Trigonal HfZrTaTe6 from first principles

HfZrTaTe6 was derived from Zr2TaSe6 (R-3; itself made from ZrSe2 by substitution) by replacing 50% of the Zr by Hf in an ordered pattern, then replacing Se by Te.

Method
r2SCAN+D3(BJ): meta-GGA DFT (VASP), gave the structure
HSE06+D3(BJ): hybrid DFT (VASP), at the r2SCAN+D3(BJ) geometry
rev-vdW-DF2: plane-wave DFT (VASP), relaxed for itself
HSE12s: hybrid DFT (VASP), at the r2SCAN+D3(BJ) geometry

Computing times, on virtual CPUs of a shared Intel Xeon server
Method | k-points | One run
r2SCAN+D3(BJ) (VASP) | 6×6×6 | not given
r2SCAN+D3(BJ) (GPAW) | 6×6×6 | 6 min on 8 CPUs
rev-vdW-DF2 (VASP) | 6×6×6 | not given
r2SCAN (VASP) | 6×6×6 | not given
TASK (VASP) | 6×6×6 | not given
HSE12s (VASP) | 6×6×6 | not given
HSE06+D3(BJ) (VASP) | 6×6×6 | not given
One run is the wall time to compute the 9-atom cell from scratch, at fixed geometry with those k-points, plus any analysis of its bands, orbitals and charges, which differs between methods. HSE06+D3(BJ) (VASP) takes its exact exchange from every second k-point along each axis.

HSE06+D3(BJ) tends to make a metal's bands too wide and its moments too large, so a GGA is often nearer to measurement. HSE12s tends to make a metal's bands too wide and its moments too large, so a GGA is often nearer to measurement. HSE12s is a refit of the screened hybrid HSE06, with more exact exchange of half the range. The density of states is a broadened average over interpolated bands, and can be 20% or more from the value at the Fermi level itself.

Properties
Method | Formation energy (eV/atom) | Volume per atom (Å³) | Density of states at E_F (states/eV per atom)
r2SCAN+D3(BJ) | −0.787 | 29.22 | 0.48
HSE06+D3(BJ) | n/a | n/a | 0.38
rev-vdW-DF2 | −0.658 | 28.56 | 0.54
HSE12s | n/a | n/a | 0.39

It has no band gap in r2SCAN+D3(BJ). It has none in HSE12s or HSE06+D3(BJ) either.

Structure
Trigonal, R3 (No. 146, hexagonal axes), with a = 6.698 Å, c = 20.305 Å
Te 9b (0.3303, 0.3390, 0.2543), 9b (0.0086, 0.3385, 0.0791)
Hf 3a (0, 0, 0.1668)
Zr 3a (0, 0, 0.8333)
Ta 3a (0, 0, 0.4999)